Relaxed structures: ZnO

A uniaxial stress strained ZnO along [11-20]. Positive strain is tensile. The atoms and the rest of the lattice relaxed, so that the only stress is the imposed one.

ZnO (P63mc), -0.5% uniaxial strain along [11-20], relaxed in PBEsol (VASP):
{"group": "Cmc2_1", "cell": {"a": 3.221, "b": 5.621, "c": 5.233}, "sites": [["O", "4a", 0, 0.3342, 0.1207], ["Zn", "4a", 0, 0.3337, 0.499]]}

ZnO (P63mc), +0.5% uniaxial strain along [11-20], relaxed in PBEsol (VASP):
{"group": "Cmc2_1", "cell": {"a": 3.254, "b": 5.595, "c": 5.218}, "sites": [["O", "4a", 0, 0.3325, 0.62], ["Zn", "4a", 0, 0.333, 0.9997]]}

ZnO (P63mc), +1% uniaxial strain along [11-20], relaxed in PBEsol (VASP):
{"group": "Cmc2_1", "cell": {"a": 3.27, "b": 5.582, "c": 5.211}, "sites": [["O", "4a", 0, 0.3316, 0.6196], ["Zn", "4a", 0, 0.3326, 0.0001]]}

ZnO (P63mc), +1% uniaxial strain along [11-20], other dimensions held, relaxed in PBEsol (VASP):
{"group": "Cmc2_1", "cell": {"a": 3.27, "b": 5.607, "c": 5.225}, "sites": [["O", "4a", 0, 0.3323, 0.6197], ["Zn", "4a", 0, 0.3328, 0]]}
